Relaxed structures: Ga7As3Sb4

The amount of Ge in Ga7As3Sb4 was varied, by putting it in place of one Ga atom (site 7 of 7) in cells of 56, 28 and 14 atoms. In each cell the atoms and the lattice relaxed.

Ge substituting for Ga (site 7 of 7) in Ga7As3Sb4 (Cm), 3.57% Ge, relaxed in r2SCAN:
56
Lattice="9.1273 -6.3224 0.0092 -3.833 4.2157 9.5429 -9.1398 -10.5555 -0.0076" pbc="T T T"
Sb -1.432 -14.753 0.289
Sb -1.428 -10.546 0.282
Sb -1.419 -6.332 0.279
Sb -1.411 -2.118 0.277
Ga -5.743 -12.665 1.401
Ga 3.424 -10.545 1.407
Ga -5.72 -8.439 1.397
Ga 3.425 -6.338 1.402
Sb -7.233 -10.545 1.745
Sb 1.907 -12.649 1.769
Sb 1.911 -8.439 1.763
Sb 1.913 -4.23 1.765
Ga -2.228 -14.794 2.829
Ga -2.222 -10.527 2.821
Ga -2.226 -6.33 2.808
Ga -2.217 -2.122 2.81
Sb -3.746 -12.655 3.131
Sb -3.764 -8.433 3.151
Sb 5.377 -6.339 3.16
Sb -3.751 -4.221 3.155
Ga 0.93 -8.435 4.241
Ga -8.202 -6.336 4.238
Ga 0.917 -4.232 4.234
Ga 0.923 -0.007 4.229
As -0.431 -10.544 4.511
As -9.561 -8.447 4.508
As -0.44 -6.335 4.511
As -0.428 -2.116 4.512
Ga -4.892 -8.408 5.545
Ga -4.9 -4.223 5.546
Ga 4.243 -6.37 5.552
Ge 4.224 -2.106 5.552
As -6.271 -10.499 5.801
As -6.264 -6.323 5.804
As 2.867 -4.271 5.809
As -6.26 -2.123 5.8
Ga -1.604 -10.522 6.693
Ga -1.604 -6.325 6.703
Ga -1.6 -2.125 6.701
Ga -1.598 2.081 6.697
As -2.923 -12.652 7.073
As -2.943 -8.428 7.078
As -2.939 -4.222 7.072
As -2.932 -0.017 7.073
Ga -7.235 -10.552 8.072
Ga -7.23 -6.331 8.061
Ga 1.908 -4.224 8.08
Ga -7.222 -2.116 8.059
Sb -8.742 -8.438 8.443
Sb 0.397 -6.33 8.443
Sb -8.739 -4.222 8.438
Sb 0.402 -2.111 8.44
Ga -3.787 -12.657 9.403
Ga -3.76 -8.436 9.409
Ga -3.756 -4.224 9.402
Ga -3.753 -0.014 9.4

Ge substituting for Ga (site 7 of 7) in Ga7As3Sb4 (Cm), 3.57% Ge, relaxed in PBEsol:
56
Lattice="9.1033 -6.3046 0.0096 -3.8223 4.2039 9.5195 -9.1119 -10.5202 -0.0091" pbc="T T T"
Sb -1.428 -14.703 0.287
Sb -1.425 -10.515 0.281
Sb -1.419 -6.313 0.276
Sb -1.41 -2.111 0.28
Ga -5.723 -12.626 1.393
Ga 3.421 -10.511 1.402
Ga -5.697 -8.41 1.394
Ga 3.415 -6.318 1.404
Sb -7.208 -10.51 1.738
Sb 1.906 -12.609 1.765
Sb 1.905 -8.415 1.762
Sb 1.904 -4.218 1.762
Ga -2.207 -14.751 2.822
Ga -2.207 -10.492 2.815
Ga -2.209 -6.307 2.801
Ga -2.21 -2.114 2.803
Sb -3.726 -12.619 3.116
Sb -3.745 -8.404 3.144
Sb -3.737 -4.209 3.149
Sb 5.365 -6.319 3.153
Ga 0.93 -8.409 4.233
Ga -8.175 -6.315 4.227
Ga 0.914 -4.209 4.224
Ga 0.921 -0.014 4.216
As -0.421 -10.512 4.502
As -9.52 -8.42 4.499
As -0.427 -6.311 4.503
As -0.428 -2.108 4.504
Ga -4.873 -8.39 5.529
Ga 4.234 -6.338 5.538
Ga -4.887 -4.209 5.531
Ge 4.222 -2.101 5.529
As -6.248 -10.485 5.784
As -6.241 -6.307 5.787
As 2.862 -4.236 5.795
As -6.24 -2.11 5.783
Ga -1.604 -10.489 6.671
Ga -1.602 -6.302 6.683
Ga -1.606 -2.118 6.683
Ga -1.598 2.074 6.677
As -2.915 -12.615 7.055
As -2.93 -8.4 7.059
As -2.933 -4.209 7.055
As -2.925 -0.015 7.057
Ga -7.209 -6.308 8.039
Ga -7.206 -2.107 8.037
Ga 1.901 -4.201 8.065
Ga 1.895 -0.002 8.062
Sb -8.718 -8.408 8.416
Sb 0.395 -6.306 8.417
Sb -8.721 -4.209 8.413
Sb 0.388 -2.102 8.422
Ga -3.775 -12.615 9.382
Ga -3.743 -8.407 9.386
Ga -3.744 -4.21 9.381
Ga -3.744 -0.013 9.378

Ge substituting for Ga (site 7 of 7) in Ga7As3Sb4 (Cm), 7.14% Ge, relaxed in r2SCAN:
28
Lattice="0.0108 -8.471 -0.0049 9.126 -2.1294 0.0125 -3.8325 4.246 9.5625" pbc="T T T"
Sb 7.721 -8.473 0.288
Sb 7.708 -4.259 0.294
Ga 3.408 -6.355 1.415
Ga 3.429 -2.117 1.399
Sb 1.921 -4.228 1.769
Sb 1.908 -0.011 1.76
Ga 6.935 -8.495 2.831
Ga 6.911 -4.226 2.836
Sb 5.397 -6.369 3.154
Sb 5.375 -2.119 3.165
Ga 0.938 -4.219 4.243
Ga 0.934 -0.003 4.24
As -0.401 -6.349 4.515
As -0.427 -2.112 4.522
Ge 4.214 -6.356 5.568
Ga 4.263 -2.118 5.562
As 2.876 -4.174 5.825
As 2.872 -0.063 5.825
Ga -1.592 -2.097 6.708
Ga -1.587 2.107 6.7
As 6.219 -6.366 7.096
As 6.203 -2.121 7.102
Ga 1.917 -4.224 8.093
Ga 1.906 -0.002 8.093
Sb 0.397 -2.119 8.469
Sb 0.406 2.125 8.454
Ga -3.763 -4.227 9.416
Ga -3.74 0.012 9.418

Ge substituting for Ga (site 7 of 7) in Ga7As3Sb4 (Cm), 7.14% Ge, relaxed in PBEsol:
28
Lattice="0.0112 -8.4503 -0.0073 9.091 -2.1246 0.0103 -3.8196 4.2384 9.5403" pbc="T T T"
Sb 7.689 -8.452 0.286
Sb 7.674 -4.251 0.293
Ga 3.396 -6.34 1.406
Ga 3.417 -2.111 1.396
Sb 1.914 -4.217 1.766
Sb 1.899 -0.011 1.756
Ga 6.913 -8.475 2.821
Ga 6.894 -4.213 2.83
Sb 5.382 -6.352 3.14
Sb 5.358 -2.114 3.158
Ga 0.937 -4.212 4.232
Ga 0.931 0.003 4.229
As -0.395 -6.332 4.505
As -0.413 -2.106 4.515
Ge 4.2 -6.338 5.544
Ga 4.245 -2.111 5.547
As 2.869 -4.173 5.81
As 2.864 -0.051 5.81
Ga -1.595 -2.091 6.686
Ga -1.594 2.105 6.678
As 6.19 -6.348 7.076
As 6.178 -2.115 7.083
Ga 1.904 -4.216 8.072
Ga 1.89 0.005 8.072
Sb 0.39 -2.113 8.442
Sb 0.39 2.123 8.432
Ga 5.337 -6.34 9.403
Ga -3.726 0.016 9.397

Ge substituting for Ga (site 7 of 7) in Ga7As3Sb4 (Cm), 14.3% Ge, relaxed in r2SCAN (doubtful: the k-mesh, or the interpolation on it, may be too coarse):
14
Lattice="0 -4.3379 0 -9.0467 2.169 -0.0429 3.7644 0 -9.4682" pbc="T T T"
Sb 2.369 -2.169 -9.194
Ga -1.908 0 -8.102
Sb -3.367 -2.169 -7.765
Ga 1.574 -2.169 -6.651
Sb 0.07 0 -6.35
Ga -4.366 -2.169 -5.295
As -5.666 0 -5.028
Ge -1.109 0 -3.947
As -2.374 -2.169 -3.752
Ga -6.86 0 -2.865
As 0.911 0 -2.459
Ga -3.364 -2.169 -1.489
Sb -4.834 0 -1.135
Ga 0.054 0 -0.134

Ge substituting for Ga (site 7 of 7) in Ga7As3Sb4 (Cm), 14.3% Ge, relaxed in PBEsol (doubtful: the k-mesh, or the interpolation on it, may be too coarse):
14
Lattice="0 -4.2887 0 -9.0495 2.1443 -0.0374 3.7713 0 -9.4943" pbc="T T T"
Sb 2.365 -2.144 -9.21
Ga -1.898 0 -8.129
Sb -3.367 -2.144 -7.779
Ga 1.598 -2.144 -6.667
Sb 0.078 0 -6.381
Ga -4.362 -2.144 -5.316
As -5.657 0 -5.026
Ge -1.08 0 -3.975
As -2.395 -2.144 -3.749
Ga -6.866 0 -2.875
As 0.91 0 -2.455
Ga -3.37 -2.144 -1.478
Sb -4.855 0 -1.14
Ga -8.992 -2.144 -0.167
